Relaxed structures: Hf2TaNi

In Hf2TaNi, every Ni atom was replaced by Cu, Ir or Au. Each began in the structure of Hf2TaNi, and the atoms and the lattice relaxed within its symmetry.

Hf2TaNi (P4/mmm), relaxed in optPBE-vdW (VASP):
{"group": "P4/mmm", "cell": {"a": 3.14, "c": 7.388}, "sites": [["Hf", "2g", 0, 0, 0.2753], ["Ni", "1d", 0.5, 0.5, 0.5], ["Ta", "1c", 0.5, 0.5, 0]]}

Hf2TaNi (P4/mmm), relaxed in HSE06 (our DFT code):
{"group": "P4/mmm", "cell": {"a": 3.073, "c": 7.667}, "sites": [["Hf", "2g", 0, 0, 0.2799], ["Ni", "1d", 0.5, 0.5, 0.5], ["Ta", "1c", 0.5, 0.5, 0]]}

Hf2TaCu (P4/mmm), relaxed in PBEsol (our DFT code):
{"group": "P4/mmm", "cell": {"a": 3.115, "c": 7.459}, "sites": [["Cu", "1d", 0.5, 0.5, 0.5], ["Hf", "2g", 0, 0, 0.2671], ["Ta", "1c", 0.5, 0.5, 0]]}

Hf2TaCu (P4/mmm), relaxed in optPBE-vdW (VASP):
{"group": "P4/mmm", "cell": {"a": 3.161, "c": 7.554}, "sites": [["Cu", "1d", 0.5, 0.5, 0.5], ["Hf", "2g", 0, 0, 0.2654], ["Ta", "1c", 0.5, 0.5, 0]]}

Hf2TaCu (P4/mmm), relaxed in HSE06 (our DFT code):
{"group": "P4/mmm", "cell": {"a": 3.143, "c": 7.666}, "sites": [["Cu", "1d", 0.5, 0.5, 0.5], ["Hf", "2g", 0, 0, 0.2656], ["Ta", "1c", 0.5, 0.5, 0]]}

Hf2TaIr (P4/mmm), relaxed in optPBE-vdW (VASP):
{"group": "P4/mmm", "cell": {"a": 3.296, "c": 6.943}, "sites": [["Hf", "2g", 0, 0, 0.2648], ["Ir", "1d", 0.5, 0.5, 0.5], ["Ta", "1c", 0.5, 0.5, 0]]}

Hf2TaAu (P4/mmm), relaxed in optPBE-vdW (VASP):
{"group": "P4/mmm", "cell": {"a": 3.36, "c": 7.07}, "sites": [["Au", "1d", 0.5, 0.5, 0.5], ["Hf", "2g", 0, 0, 0.2442], ["Ta", "1c", 0.5, 0.5, 0]]}

Hf2TaAu (P4/mmm), relaxed in HSE06 (our DFT code) (doubtful: it relaxed to a cell whose proportions differ from the given one's by over 8%):
{"group": "P4/mmm", "cell": {"a": 3.221, "c": 7.699}, "sites": [["Au", "1d", 0.5, 0.5, 0.5], ["Hf", "2g", 0, 0, 0.2526], ["Ta", "1c", 0.5, 0.5, 0]]}

Hf2TaIr (P4/mmm), held on the lattice of Hf2TaNi, relaxed in r2SCAN (our DFT code):
{"group": "P4/mmm", "cell": {"a": 3.087, "c": 7.518}, "sites": [["Hf", "2g", 0, 0, 0.268], ["Ir", "1d", 0.5, 0.5, 0.5], ["Ta", "1c", 0.5, 0.5, 0]]}

Hf2TaIr (P4/mmm), held on the lattice of Hf2TaNi, relaxed in PBEsol (our DFT code):
{"group": "P4/mmm", "cell": {"a": 3.106, "c": 7.249}, "sites": [["Hf", "2g", 0, 0, 0.2652], ["Ir", "1d", 0.5, 0.5, 0.5], ["Ta", "1c", 0.5, 0.5, 0]]}

Hf2TaIr (P4/mmm), held on the lattice of Hf2TaNi, relaxed in optPBE-vdW (VASP):
{"group": "P4/mmm", "cell": {"a": 3.14, "c": 7.388}, "sites": [["Hf", "2g", 0, 0, 0.2659], ["Ir", "1d", 0.5, 0.5, 0.5], ["Ta", "1c", 0.5, 0.5, 0]]}

Hf2TaIr (P4/mmm), held on the lattice of Hf2TaNi, relaxed in HSE06 (our DFT code):
{"group": "P4/mmm", "cell": {"a": 3.073, "c": 7.668}, "sites": [["Hf", "2g", 0, 0, 0.2703], ["Ir", "1d", 0.5, 0.5, 0.5], ["Ta", "1c", 0.5, 0.5, 0]]}
